Relaxed structures: GeSi3C3Sn

In GeSi3C3Sn, a fraction x of the Si atoms was replaced by Pb. Every composition used one cell of 8 atoms with 3 of these sites, and the atoms and the lattice relaxed.

GeSi3C3Sn (Cm), relaxed in vdW-DF3-opt1 (Quantum ESPRESSO):
{"group": "Cm", "cell": {"a": 6.795, "b": 6.884, "c": 5.769, "beta": 124.55}, "sites": [["C", "2a", 0.0388, 0.5, 0.0247], ["C", "4b", 0.4862, 0.2265, 0.4822], ["Ge", "2a", 0.486, 0.5, 0.0165], ["Si", "2a", 0.0834, 0.5, 0.7226], ["Si", "4b", 0.1361, 0.2802, 0.2704], ["Sn", "2a", 0.1472, 0, 0.731]]}

GeSi3C3Sn (Cm), relaxed in r2SCAN+SOC (our DFT code):
{"group": "Cm", "cell": {"a": 6.788, "b": 6.87, "c": 5.767, "beta": 124.54}, "sites": [["C", "2a", 0.038, 0.5, 0.0244], ["C", "4b", 0.4866, 0.2267, 0.4828], ["Ge", "2a", 0.4862, 0.5, 0.016], ["Si", "2a", 0.0842, 0.5, 0.7231], ["Si", "4b", 0.1357, 0.28, 0.2699], ["Sn", "2a", 0.1471, 0, 0.7311]]}

GeSi3C3Sn (Cm), relaxed in HSE06 (our DFT code):
{"group": "Cm", "cell": {"a": 6.776, "b": 6.858, "c": 5.752, "beta": 124.57}, "sites": [["C", "2a", 0.0372, 0.5, 0.0234], ["C", "4b", 0.4868, 0.2273, 0.4831], ["Ge", "2a", 0.4863, 0.5, 0.0163], ["Si", "2a", 0.0835, 0.5, 0.7224], ["Si", "4b", 0.1361, 0.2806, 0.2705], ["Sn", "2a", 0.1474, 0, 0.7308]]}

GeSi3C3Sn (Cm), relaxed in HSEsol (our DFT code):
{"group": "Cm", "cell": {"a": 6.742, "b": 6.824, "c": 5.724, "beta": 124.59}, "sites": [["C", "2a", 0.0369, 0.5, 0.0231], ["C", "4b", 0.4868, 0.2277, 0.4831], ["Ge", "2a", 0.4864, 0.5, 0.0162], ["Si", "2a", 0.0834, 0.5, 0.7223], ["Si", "4b", 0.1362, 0.2806, 0.2707], ["Sn", "2a", 0.1474, 0, 0.7307]]}

GeSi3C3Sn (Cm), relaxed in LDA (CP2K):
{"group": "Cm", "cell": {"a": 6.708, "b": 6.787, "c": 5.705, "beta": 124.57}, "sites": [["C", "2a", 0.0363, 0.5, 0.0226], ["C", "4b", 0.4872, 0.2279, 0.4832], ["Ge", "2a", 0.4867, 0.5, 0.015], ["Si", "2a", 0.0835, 0.5, 0.7225], ["Si", "4b", 0.1363, 0.2803, 0.2705], ["Sn", "2a", 0.1467, 0, 0.7324]]}

GePbSi2C3Sn (Cm), relaxed in r2SCAN (our DFT code):
{"group": "Cm", "cell": {"a": 6.905, "b": 7.209, "c": 6.126, "beta": 123.73}, "sites": [["C", "2a", 0.0421, 0.5, 0.0613], ["C", "4b", 0.4769, 0.2416, 0.4562], ["Ge", "2a", 0.013, 0, 0.0434], ["Pb", "2a", 0.1366, 0, 0.7263], ["Si", "4b", 0.1346, 0.2823, 0.267], ["Sn", "2a", 0.0854, 0.5, 0.7226]]}

GePbSi2C3Sn (Cm), relaxed in vdW-DF3-opt1 (Quantum ESPRESSO):
{"group": "Cm", "cell": {"a": 6.873, "b": 7.232, "c": 6.129, "beta": 123.48}, "sites": [["C", "2a", 0.0433, 0.5, 0.0624], ["C", "4b", 0.4766, 0.2416, 0.4554], ["Ge", "2a", 0.0131, 0, 0.0461], ["Pb", "2a", 0.1355, 0, 0.7249], ["Si", "4b", 0.1353, 0.2831, 0.2677], ["Sn", "2a", 0.0843, 0.5, 0.7204]]}

GePbSi2C3Sn (Cm), relaxed in r2SCAN+SOC (our DFT code):
{"group": "Cm", "cell": {"a": 6.903, "b": 7.205, "c": 6.12, "beta": 123.73}, "sites": [["C", "2a", 0.0419, 0.5, 0.0612], ["C", "4b", 0.4768, 0.2418, 0.4565], ["Ge", "2a", 0.0133, 0, 0.0427], ["Pb", "2a", 0.1367, 0, 0.7262], ["Si", "4b", 0.1345, 0.2821, 0.2671], ["Sn", "2a", 0.0855, 0.5, 0.7229]]}

GePbSi2C3Sn (Cm), relaxed in HSE06 (our DFT code):
{"group": "Cm", "cell": {"a": 6.916, "b": 7.189, "c": 6.096, "beta": 124.12}, "sites": [["C", "2a", 0.038, 0.5, 0.0565], ["C", "4b", 0.4784, 0.2428, 0.4581], ["Ge", "2a", 0.0135, 0, 0.0432], ["Pb", "2a", 0.1369, 0, 0.7272], ["Si", "4b", 0.1347, 0.2825, 0.267], ["Sn", "2a", 0.0855, 0.5, 0.7229]]}

GePbSi2C3Sn (Cm), relaxed in HSEsol (our DFT code):
{"group": "Cm", "cell": {"a": 6.881, "b": 7.149, "c": 6.055, "beta": 124.22}, "sites": [["C", "2a", 0.0371, 0.5, 0.0552], ["C", "4b", 0.4786, 0.243, 0.4586], ["Ge", "2a", 0.0136, 0, 0.0429], ["Pb", "2a", 0.1371, 0, 0.7273], ["Si", "4b", 0.1348, 0.2823, 0.2672], ["Sn", "2a", 0.0855, 0.5, 0.7231]]}

GePbSi2C3Sn (Cm), relaxed in LDA (CP2K):
{"group": "Cm", "cell": {"a": 6.84, "b": 7.098, "c": 6.013, "beta": 124.22}, "sites": [["C", "2a", 0.036, 0.5, 0.0546], ["C", "4b", 0.4789, 0.2436, 0.4596], ["Ge", "2a", 0.0129, 0, 0.0387], ["Pb", "2a", 0.1372, 0, 0.7279], ["Si", "4b", 0.1347, 0.2817, 0.2677], ["Sn", "2a", 0.0868, 0.5, 0.7241]]}

GePb2SiC3Sn (P1), relaxed in r2SCAN (our DFT code):
8
Lattice="3.726 -3.7723 0.0998 3.7128 3.7616 -0.0609 -3.6943 -0.1053 5.1507" pbc="T T T"
Sn 2.048 -0.079 1.423
Pb 5.415 -0.088 1.417
C 2.131 1.778 2.649
C 1.63 -1.85 2.716
Si 0.015 -1.737 3.75
Pb 0.008 1.607 3.832
C -0.052 -0.372 5.049
Ge 0.095 -3.595 5.154

GePb2SiC3Sn (P1), relaxed in HSE06 (our DFT code):
8
Lattice="3.7019 -3.7513 0.0961 3.6913 3.7431 -0.0614 -3.6744 -0.1042 5.1304" pbc="T T T"
Sn 2.038 -0.077 1.419
Pb 5.379 -0.086 1.409
C 2.1 1.778 2.633
C 1.632 -1.848 2.701
Si 0.012 -1.725 3.733
Pb 0.006 1.596 3.815
C -0.047 -0.357 5.031
Ge 0.086 -3.582 5.129

GePb2SiC3Sn (P1), relaxed in HSEsol (our DFT code):
8
Lattice="3.6713 -3.7228 0.0928 3.6624 3.7161 -0.0605 -3.6465 -0.102 5.0975" pbc="T T T"
Sn 2.021 -0.076 1.409
Pb 5.335 -0.083 1.399
C 2.076 1.769 2.614
C 1.625 -1.835 2.682
Si 0.01 -1.711 3.708
Pb 0.005 1.586 3.788
C -0.046 -0.348 5
Ge 0.082 -3.558 5.094

GePb3C3Sn (Cm), relaxed in r2SCAN (our DFT code):
{"group": "Cm", "cell": {"a": 7.843, "b": 7.783, "c": 6.683, "beta": 125.32}, "sites": [["C", "2a", 0.0047, 0.5, 0.9907], ["C", "4b", 0.0024, 0.2586, 0.5067], ["Ge", "2a", 0.4876, 0.5, 0.9933], ["Pb", "2a", 0.1434, 0, 0.7367], ["Pb", "4b", 0.1357, 0.2746, 0.2685], ["Sn", "2a", 0.088, 0.5, 0.7289]]}

GePb3C3Sn (Cm), relaxed in PBEsol (our DFT code):
{"group": "Cm", "cell": {"a": 7.812, "b": 7.749, "c": 6.648, "beta": 125.39}, "sites": [["C", "2a", 0.0045, 0.5, 0.9911], ["C", "4b", 0.0025, 0.258, 0.5065], ["Ge", "2a", 0.4874, 0.5, 0.9931], ["Pb", "2a", 0.1437, 0, 0.7363], ["Pb", "4b", 0.1364, 0.2753, 0.2693], ["Sn", "2a", 0.0867, 0.5, 0.7279]]}

GePb3C3Sn (Cm), relaxed in r2SCAN+SOC (our DFT code):
{"group": "Cm", "cell": {"a": 7.826, "b": 7.766, "c": 6.671, "beta": 125.31}, "sites": [["C", "2a", 0.0046, 0.5, 0.9911], ["C", "4b", 0.0022, 0.2582, 0.5065], ["Ge", "2a", 0.4884, 0.5, 0.9937], ["Pb", "2a", 0.1433, 0, 0.7367], ["Pb", "4b", 0.1355, 0.2745, 0.2683], ["Sn", "2a", 0.0882, 0.5, 0.7289]]}

GePb3C3Sn (Cm), relaxed in HSE06 (our DFT code):
{"group": "Cm", "cell": {"a": 7.791, "b": 7.739, "c": 6.64, "beta": 125.34}, "sites": [["C", "2a", 0.0045, 0.5, 0.9919], ["C", "4b", 0.0023, 0.2576, 0.5061], ["Ge", "2a", 0.4883, 0.5, 0.9938], ["Pb", "2a", 0.1436, 0, 0.7364], ["Pb", "4b", 0.1359, 0.2748, 0.2686], ["Sn", "2a", 0.0873, 0.5, 0.7284]]}

GePb3C3Sn (Cm), relaxed in HSEsol (our DFT code):
{"group": "Cm", "cell": {"a": 7.722, "b": 7.672, "c": 6.584, "beta": 125.34}, "sites": [["C", "2a", 0.0043, 0.5, 0.9921], ["C", "4b", 0.0022, 0.2572, 0.506], ["Ge", "2a", 0.4886, 0.5, 0.9939], ["Pb", "2a", 0.1434, 0, 0.7361], ["Pb", "4b", 0.1359, 0.2749, 0.2687], ["Sn", "2a", 0.0875, 0.5, 0.7285]]}

GePb3C3Sn (Cm), relaxed in LDA (CP2K):
{"group": "Cm", "cell": {"a": 7.615, "b": 7.577, "c": 6.507, "beta": 125.35}, "sites": [["C", "2a", 0.0041, 0.5, 0.993], ["C", "4b", 0.0019, 0.2567, 0.5054], ["Ge", "2a", 0.4911, 0.5, 0.9956], ["Pb", "2a", 0.1424, 0, 0.7363], ["Pb", "4b", 0.1345, 0.2741, 0.267], ["Sn", "2a", 0.0896, 0.5, 0.7304]]}
